Tetragonal InLiSe from first principles

This crystal was built from InCuO (Cmme; itself made from Cu2O by substitution) by replacing Cu by Na, then replacing O by Se, then replacing Na by Li.

Method
The geometry is from PBE (GPAW, 550 eV cutoff) under symmetry constraints. Values from the machine-learned potential SevenNet-l3i5 follow a separate relaxation.

Computing times, on virtual CPUs of a shared server
Method | k-points | One run
PBE (GPAW) | 9×9×7 | 32 s on 2 CPUs
SevenNet-l3i5 | n/a | under 1 s on 1 CPU
One run is the wall time to compute the 3-atom cell from scratch, at fixed geometry with those k-points, plus any analysis of its bands, orbitals and charges, which differs between methods.

A machine-learned potential finds that this structure, once disturbed, distorts and gains at least 120 meV per atom. The density of states is a broadened average over interpolated bands, and can be 20% or more from the value at the Fermi level itself. In a related crystal, the density of states at E_F and mean Fermi velocity still moved on a denser k-mesh. The Fermi velocity is from interpolated bands, which at times puts it 10 to 20% too low.

Structure
data_InLiSe
_symmetry_space_group_name_H-M 'P4/mmm'
_symmetry_Int_Tables_number 123
_cell_length_a 3.744
_cell_length_b 3.744
_cell_length_c 5.527
_cell_angle_alpha 90
_cell_angle_beta 90
_cell_angle_gamma 90
loop_
_atom_site_label
_atom_site_fract_x
_atom_site_fract_y
_atom_site_fract_z
Se1 0 0 0.5
Li1 0.5 0.5 0.5
In1 0 0 0

Stability
At 0 K, SevenNet-l3i5 finds almost no stiffness against one strain.

Properties
Formation energy (eV/atom): PBE gives −0.510, SevenNet-l3i5 gives −0.511
Volume per atom (Å³): PBE gives 25.83, SevenNet-l3i5 gives 26.29
Density of states at E_F (states/eV per atom): PBE gives 0.35
Mean Fermi velocity (10⁵ m/s): PBE gives 6.9

It has no band gap in PBE, and the states at the Fermi level are mainly Se p and In p.